Crystal record: Sc4MgZnS8 (F-43m)

Sc4MgZnS8 was derived from Sc2ZnS4 (Fd-3m) by replacing 50% of the Zn by Mg in an ordered pattern.

How was it computed?
Structure relaxed by PBEsol in the program VASP. Also run on that structure: RPBE (ABINIT) and all-electron LDA (FLEUR). Relaxed separately: the machine-learned potential PET-OMAD-S.

Computing times, on virtual CPUs of a shared server
Method | k-points | One run
PBEsol (VASP) | 4×4×4 | not given
RPBE (ABINIT) | 4×4×4 | 5.9 min on 4 CPUs
LDA (FLEUR) | 4×4×4 | not given
PET-OMAD-S | n/a | under 1 s on 1 CPU
One run is the wall time to compute the 14-atom cell from scratch, at fixed geometry with those k-points, plus any analysis of its bands, orbitals and charges, which differs between methods.

The formation energy's elemental references include the S8 molecule.

Where are the atoms?
The crystal is cubic, F-43m (No. 216), with a = 10.494 Å. Its sites are S 16e (0.1171, 0.1171, 0.6171), 16e (0.1295, 0.1295, 0.1295); Sc 16e (0.1251, 0.1251, 0.3749); Mg 4d (1/4, 1/4, 3/4); Zn 4a (0, 0, 0). Mg has 4 S at 2.42 Å; Sc has 6 S at 2.54 to 2.58 Å; Zn has 4 S at 2.35 Å.

What is known of its stability?
At 0 K, PBEsol finds no imaginary vibration at the zone centre.

What does the calculation predict?
Property | Method and value
Band gap (eV) | PBEsol gives 0.87, RPBE gives 1.10, LDA gives 0.78
Formation energy (eV/atom) | PBEsol gives −1.722, PET-OMAD-S gives −1.738
Volume per atom (Å³) | PBEsol gives 20.63, PET-OMAD-S gives 20.62
Bulk modulus (GPa) | PBEsol gives 79, PET-OMAD-S gives 75
Harmonic-mean electron mass (m_e) | PBEsol gives 0.351
Harmonic-mean hole mass (m_e) | PBEsol gives 0.48
Shear modulus (GPa) | PBEsol gives 29, PET-OMAD-S gives 30

In PBEsol the gap is direct; the valence edge is mainly S p; the conduction edge is mainly Sc d.